Orthorhombic BaScVO4 from first principles

The starting structure is that of SrLaVO4 (Cmcm), with La replaced by Sc, and Sr replaced by Ba.

VASP relaxed the atoms and the lattice in PBE+U, with PBE PAW potentials (O, Sc_sv, V_pv, Ba_sv_GW), a 520 eV cutoff, Gaussian smearing of 0.05 eV, U = 3.25 eV on V d and 5×5×4 k-points along the computed cell's own vectors. r2SCAN was run once at that geometry, with no U, from the same starting spins. The spins are collinear and spin–orbit coupling is left out, so no moment has an orbital part. An atom's moment is the part within a sphere round it, so the atoms' moments needn't add up to the cell's. In a test, such moments on V to Ni lay typically 0.2 to 0.4 μB from measured ordered moments. In a test, a search of spin orders like the one below ended with antiparallel spins for three in four known antiferromagnets, and with parallel ones for seven in eight ferromagnets.

Computing times, on virtual CPUs of a shared Intel Xeon server
Method | k-points | Work | Runs | Total CPU time
PBE+U (VASP) | 5×5×4 | 1 cell of 14 atoms, relaxed | 10 | 4.5 h
r2SCAN (VASP) | 5×5×4 | 1 cell of 14 atoms, fixed geometry | 1 | 42 min
A total includes any relaxation, mostly from another method's geometry, and further runs for band edges, spin states, other properties or references, whose cells and meshes can differ.

A machine-learned potential finds that the relaxed structure, once disturbed, distorts and gains about 254 meV per atom or more. The PBE+U formation energy is against the pure elements, each relaxed by the same method but with no U on V. It includes the fitted corrections of Wang et al. (2021) that the Materials Project uses: −0.687 eV for each O and −1.700 eV for each V. In a test on known compounds, such values lay typically 0.05 eV per atom from measured enthalpies, and over 0.18 in one case of ten. It doesn't show whether the crystal is stable against other compounds.

Net spin moment of the 14-atom cell: PBE+U gives 0.00 μB, r2SCAN gives 0.00 μB
Formation energy: PBE+U gives −2.866 eV/atom
Volume: PBE+U gives 13.87 Å³ per atom

In PBE+U the state given has antiparallel spins that cancel, and a gap at the computed k-points. Its spins started with sizes of 3 μB on V. The crystal was first relaxed from a start with parallel spins, and two other patterns of signs were then tried at that geometry. The lower lay 63 meV per atom of V below the first state, so it was relaxed in its turn and is the one given. The first had parallel spins, with a net moment of 4.00 μB for this cell. An order that wasn't tried may lie lower. The relaxation kept the symmetry of the atoms and their starting spins. Any distortions of under 0.02 Å were then averaged out.

The crystal is orthorhombic (Cmcm). Its 14-atom cell in JSON:
{"lattice_angstrom": [[2.7263, -6.2694, 0.0], [2.7263, 6.2694, 0.0], [0.0, 0.0, 5.6786]], "species": ["O", "O", "O", "O", "O", "O", "O", "O", "Sc", "Sc", "V", "V", "Ba", "Ba"], "fractional": [[0.5421, 0.4579, 0.25], [0.4579, 0.5421, 0.75], [0.0946, 0.9054, 0.75], [0.9054, 0.0946, 0.25], [0.0, 0.5, 0.0], [0.5, 0.0, 0.5], [0.0, 0.5, 0.5], [0.5, 0.0, 0.0], [0.3894, 0.6106, 0.25], [0.6106, 0.3894, 0.75], [0.2504, 0.7496, 0.75], [0.7496, 0.2504, 0.25], [0.9018, 0.0982, 0.75], [0.0982, 0.9018, 0.25]]}

Spin moments in μB, in the same order of atoms:
PBE+U: 0.00 0.00 −0.01 0.01 0.00 0.00 0.00 0.00 −0.03 0.03 1.79 −1.79 0.00 0.00
r2SCAN: 0.00 0.00 0.00 0.00 0.00 0.00 0.00 0.00 −0.04 0.04 1.64 −1.64 0.00 0.00